Cubic FeRhPdGa from first principles

This crystal was built from MnRhPdGa (F-43m) by replacing Mn by Fe.

The geometry is from r2SCAN (VASP, 500 eV cutoff) under symmetry constraints. Single-point runs followed with PBEsol+SOC (VASP). Values from PBEsol (VASP) follow a separate relaxation.

Computing times, on virtual CPUs of a shared Intel Xeon server
Method | k-points | One run
r2SCAN (VASP) | 11×11×11 | not given
PBEsol (VASP) | 11×11×11 | not given
PBEsol+SOC (VASP) | 11×11×11 | not given
revTPSS (VASP) | 11×11×11 | not given
OFR2 (VASP) | 11×11×11 | not given
RPA@PBEsol (VASP) | n/a | not given
PBEsol+DMFT (w2dynamics) | 18×18×18 | 12 min on 8 CPUs
One run is the wall time to compute the 4-atom cell from scratch, at fixed geometry with those k-points, plus any analysis of its bands, orbitals and charges, which differs between methods. The RPA's time for a cell covers about twenty starts of its program, on the primitive cell and several k-meshes, which count as one run. DMFT's k-points and times are for primitive cells, which can have fewer atoms, and one run covers its bands and all the iterations of its loop.

A machine-learned potential finds that this structure, once disturbed, distorts and gains at least 17 meV per atom. The density of states is a broadened average over interpolated bands, and can be 20% or more from the value at the Fermi level itself. Bulk FeRhPdGa was computed with parallel spins. At its relaxed geometry under PBEsol, the lower of two antiparallel starts ends about 35 meV per magnetic atom higher, and no other order was tried.

Property | Method and value
Formation energy (eV/atom) | r2SCAN gives −0.429, PBEsol gives −0.340
Spin moment per atom (μB) | r2SCAN gives 0.91, PBEsol gives 0.85, PBEsol+SOC gives 0.85
Volume per atom (Å³) | r2SCAN gives 13.78, PBEsol gives 13.47
Density of states at E_F (states/eV per atom) | r2SCAN gives 0.78, PBEsol gives 0.99, PBEsol+SOC gives 0.99
Highest phonon at Γ (cm⁻¹) | PBEsol gives 210

It has no band gap in r2SCAN, and the states at the Fermi level are mainly Fe d and Rh d. The hybrid HSE06 in the program VASP has no result, as it failed a test of convergence. Dynamical mean-field theory (PBEsol+DMFT in w2dynamics; U = 6.6 eV and J = 0.82 eV on Fe d; U = 5.1 eV and J = 0.7 eV on Pd d; U = 4.5 eV and J = 0.67 eV on Rh d) describes the paramagnet at 600 K. Such results depend on U and J. The paramagnet is a metal whose carriers scatter strongly off the large moments of Fe, so no mass enhancement is given. It has unscreened d moments of up to 2.9 μB.

At 0 K, r2SCAN finds it unstable against strain. The RPA's numerical error is about 5 meV per atom in a crystal with a clear gap and 15 in one without (40 in a magnetic metal), or at times three times that, so it doesn't resolve smaller differences. Its formation energies count from magnetic elements whose own energies can be 0.1 to 0.2 eV per atom off. In RPA@PBEsol (VASP), at the r2SCAN geometry and so with some strain energy, this crystal's formation energy from the elements is −0.471 eV/atom.

data_FeRhPdGa
_symmetry_space_group_name_H-M 'F-43m'
_symmetry_Int_Tables_number 216
_cell_length_a 6.042
_cell_length_b 6.042
_cell_length_c 6.042
_cell_angle_alpha 90
_cell_angle_beta 90
_cell_angle_gamma 90
loop_
_atom_site_label
_atom_site_fract_x
_atom_site_fract_y
_atom_site_fract_z
Fe1 0 0 0
Ga1 0 0 0.5
Rh1 0.25 0.25 0.25
Pd1 0.25 0.25 0.75